Relaxed structures: Na3Sr3Sb2Bi

Films of Na3Sr3Sb2Bi with (10-10) faces were cut to different thicknesses. Each has the bulk's composition, and bare surfaces. Indices refer to the conventional cell of the ordered crystal (P-62m). The in-plane lattice was held at the bulk's, and all atoms relaxed.

Na3Sr3Sb2Bi (P-62m), relaxed in HSE06:
{"group": "P-62m", "cell": {"a": 8.297, "c": 4.89}, "sites": [["Bi", "1b", 0, 0, 0.5], ["Na", "3f", 0, 0.2437, 0], ["Sb", "2c", "1/3", "2/3", 0], ["Sr", "3g", 0, 0.5788, 0.5]]}

Na3Sr3Sb2Bi (P-62m), relaxed in r2SCAN+D4:
{"group": "P-62m", "cell": {"a": 8.268, "c": 4.881}, "sites": [["Bi", "1b", 0, 0, 0.5], ["Na", "3f", 0, 0.2439, 0], ["Sb", "2c", "1/3", "2/3", 0], ["Sr", "3g", 0, 0.5785, 0.5]]}

The (10-10) surface of Na3Sr3Sb2Bi (P-62m), 7.1 Å film, relaxed in HSE06:
9
Lattice="4.8894 0 0 0 8.2973 0 0 0 19.0044" pbc="T T F"
Sr 2.445 6.282 6.645
Sb 0 8.181 7.154
Na 0 2.893 7.734
Sr 2.445 0.648 9.502
Bi 2.445 4.149 9.502
Na 0 6.126 9.502
Na 0 2.893 11.27
Sb 0 8.181 11.85
Sr 2.445 6.282 12.359

The (10-10) surface of Na3Sr3Sb2Bi (P-62m), 7.1 Å film, relaxed in PBEsol:
9
Lattice="4.8526 0 0 0 8.2088 0 0 0 19.0044" pbc="T T F"
Sr 2.426 6.197 6.667
Sb 0 8.09 7.176
Na 0 2.879 7.723
Sr 2.426 0.638 9.502
Bi 2.426 4.115 9.502
Na 0 6.063 9.502
Na 0 2.879 11.281
Sb 0 8.09 11.828
Sr 2.426 6.197 12.338

The (10-10) surface of Na3Sr3Sb2Bi (P-62m), 7.1 Å film, relaxed in r2SCAN:
9
Lattice="4.8932 0 0 0 8.2961 0 0 0 19.0044" pbc="T T F"
Sr 2.447 6.279 6.639
Sb 0 8.178 7.162
Na 0 2.896 7.729
Sr 2.447 0.654 9.502
Bi 2.447 4.15 9.502
Na 0 6.118 9.502
Na 0 2.896 11.275
Sb 0 8.178 11.842
Sr 2.447 6.279 12.365

The (10-10) surface of Na3Sr3Sb2Bi (P-62m), 7.1 Å film, relaxed in r2SCAN+D4:
9
Lattice="4.8815 0 0 0 8.268 0 0 0 19.0044" pbc="T T F"
Sr 2.441 6.251 6.638
Sb 0 8.152 7.164
Na 0 2.891 7.729
Sr 2.441 0.65 9.502
Bi 2.441 4.138 9.502
Na 0 6.099 9.502
Na 0 2.891 11.276
Sb 0 8.152 11.841
Sr 2.441 6.251 12.367

The (10-10) surface of Na3Sr3Sb2Bi (P-62m), 14.2 Å film, relaxed in HSE06:
18
Lattice="4.8894 0 0 0 8.2973 0 0 0 26.1143" pbc="T T F"
Sr 2.445 6.296 6.627
Sb 0 8.188 7.195
Na 0 2.909 7.615
Bi 2.445 4.147 9.315
Sr 2.445 0.665 9.476
Na 0 6.143 9.524
Na 0 3.117 11.155
Sb 0 8.294 11.926
Sr 2.445 5.876 12.462
Sr 2.445 1.728 13.653
Sb 0 4.146 14.188
Na 0 7.265 14.96
Na 0 1.994 16.59
Sr 2.445 4.814 16.638
Bi 2.445 8.296 16.799
Na 0 7.057 18.499
Sb 0 4.04 18.919
Sr 2.445 2.147 19.488

The (10-10) surface of Na3Sr3Sb2Bi (P-62m), 14.2 Å film, relaxed in PBEsol:
18
Lattice="4.8526 0 0 0 8.2088 0 0 0 26.1143" pbc="T T F"
Sr 2.426 6.215 6.686
Sb 0 8.098 7.258
Na 0 2.895 7.636
Bi 2.426 4.107 9.358
Sr 2.426 0.652 9.515
Na 0 6.081 9.573
Na 0 3.079 11.173
Sb 0 8.205 11.938
Sr 2.426 5.817 12.478
Sr 2.426 1.713 13.636
Sb 0 4.1 14.176
Na 0 7.184 14.941
Na 0 1.976 16.541
Sr 2.426 4.756 16.599
Bi 2.426 0.003 16.756
Na 0 6.999 18.479
Sb 0 3.993 18.856
Sr 2.426 2.111 19.428

The (10-10) surface of Na3Sr3Sb2Bi (P-62m), 14.2 Å film, relaxed in r2SCAN:
18
Lattice="4.8932 0 0 0 8.2961 0 0 0 26.1143" pbc="T T F"
Sr 2.447 6.293 6.621
Sb 0 8.186 7.2
Na 0 2.911 7.616
Bi 2.447 4.148 9.323
Sr 2.447 0.668 9.478
Na 0 6.14 9.524
Na 0 3.115 11.16
Sb 0 8.292 11.923
Sr 2.447 5.875 12.461
Sr 2.447 1.727 13.653
Sb 0 4.144 14.191
Na 0 7.263 14.955
Na 0 1.992 16.59
Sr 2.447 4.816 16.636
Bi 2.447 0 16.791
Na 0 7.059 18.499
Sb 0 4.038 18.915
Sr 2.447 2.145 19.493

The (10-10) surface of Na3Sr3Sb2Bi (P-62m), 14.2 Å film, relaxed in r2SCAN+D4:
18
Lattice="4.8815 0 0 0 8.268 0 0 0 26.1143" pbc="T T F"
Sr 2.441 6.265 6.63
Sb 0 8.16 7.211
Na 0 2.906 7.626
Bi 2.441 4.135 9.338
Sr 2.441 0.663 9.487
Na 0 6.12 9.535
Na 0 3.105 11.165
Sb 0 8.264 11.926
Sr 2.441 5.856 12.465
Sr 2.441 1.722 13.649
Sb 0 4.13 14.189
Na 0 7.239 14.949
Na 0 1.986 16.58
Sr 2.441 4.797 16.627
Bi 2.441 0.001 16.777
Na 0 7.04 18.488
Sb 0 4.026 18.903
Sr 2.441 2.131 19.485

The (10-10) surface of Na3Sr3Sb2Bi (P-62m), 21.3 Å film, relaxed in HSE06:
27
Lattice="4.8894 0 0 0 8.2973 0 0 0 33.2241" pbc="T T F"
Sr 2.445 6.291 6.586
Sb 0 8.186 7.144
Na 0 2.908 7.593
Bi 2.445 4.152 9.299
Sr 2.445 0.665 9.429
Na 0 6.149 9.483
Na 0 3.127 11.133
Sb 0 0.002 11.861
Sr 2.445 5.9 12.448
Sr 2.445 1.729 13.6
Sb 0 4.145 14.202
Na 0 7.278 14.867
Na 0 2.013 16.612
Sr 2.445 4.799 16.612
Bi 2.445 8.286 16.612
Na 0 7.278 18.357
Sb 0 4.145 19.023
Sr 2.445 1.729 19.624
Sr 2.445 5.9 20.776
Sb 0 0.002 21.363
Na 0 3.127 22.091
Na 0 6.149 23.742
Sr 2.445 0.665 23.795
Bi 2.445 4.152 23.925
Na 0 2.908 25.631
Sb 0 8.186 26.08
Sr 2.445 6.291 26.638

The (10-10) surface of Na3Sr3Sb2Bi (P-62m), 21.3 Å film, relaxed in PBEsol:
27
Lattice="4.8526 0 0 0 8.2088 0 0 0 33.2241" pbc="T T F"
Sr 2.426 6.211 6.686
Sb 0 8.096 7.246
Na 0 2.894 7.652
Bi 2.426 4.112 9.381
Sr 2.426 0.654 9.507
Na 0 6.087 9.569
Na 0 3.091 11.192
Sb 0 0.003 11.912
Sr 2.426 5.841 12.503
Sr 2.426 1.715 13.624
Sb 0 4.099 14.228
Na 0 7.196 14.884
Na 0 1.995 16.612
Sr 2.426 4.736 16.612
Bi 2.426 8.196 16.612
Na 0 7.196 18.34
Sb 0 4.099 18.996
Sr 2.426 1.715 19.6
Sr 2.426 5.841 20.721
Sb 0 0.003 21.312
Na 0 3.091 22.032
Sr 2.426 0.654 23.717
Na 0 6.087 23.655
Bi 2.426 4.112 23.843
Na 0 2.894 25.572
Sb 0 8.096 25.978
Sr 2.426 6.211 26.538

The (10-10) surface of Na3Sr3Sb2Bi (P-62m), 21.3 Å film, relaxed in r2SCAN:
27
Lattice="4.8932 0 0 0 8.2961 0 0 0 33.2241" pbc="T T F"
Sr 2.447 6.289 6.581
Sb 0 8.185 7.151
Na 0 2.912 7.592
Bi 2.447 4.153 9.307
Sr 2.447 0.668 9.432
Na 0 6.146 9.484
Na 0 3.125 11.138
Sb 0 0.001 11.86
Sr 2.447 5.898 12.447
Sr 2.447 1.728 13.601
Sb 0 4.144 14.203
Na 0 7.275 14.866
Na 0 2.015 16.612
Sr 2.447 4.798 16.612
Bi 2.447 8.284 16.612
Na 0 7.275 18.358
Sb 0 4.144 19.021
Sr 2.447 1.728 19.623
Sr 2.447 5.898 20.777
Sb 0 0.001 21.364
Na 0 3.125 22.086
Na 0 6.146 23.74
Sr 2.447 0.668 23.792
Bi 2.447 4.153 23.917
Na 0 2.912 25.632
Sb 0 8.185 26.073
Sr 2.447 6.289 26.643

The (10-10) surface of Na3Sr3Sb2Bi (P-62m), 21.3 Å film, relaxed in r2SCAN+D4:
27
Lattice="4.8815 0 0 0 8.268 0 0 0 33.2241" pbc="T T F"
Sr 2.441 6.261 6.602
Sb 0 8.158 7.173
Na 0 2.906 7.616
Bi 2.441 4.14 9.333
Sr 2.441 0.664 9.453
Na 0 6.126 9.506
Na 0 3.115 11.156
Sb 0 0.002 11.874
Sr 2.441 5.879 12.463
Sr 2.441 1.724 13.608
Sb 0 4.13 14.211
Na 0 7.251 14.872
Na 0 2.008 16.612
Sr 2.441 4.779 16.612
Bi 2.441 8.256 16.612
Na 0 7.251 18.352
Sb 0 4.13 19.013
Sr 2.441 1.724 19.616
Sr 2.441 5.879 20.761
Sb 0 0.002 21.35
Na 0 3.115 22.069
Na 0 6.126 23.718
Sr 2.441 0.664 23.771
Bi 2.441 4.14 23.891
Na 0 2.906 25.609
Sb 0 8.158 26.051
Sr 2.441 6.261 26.622
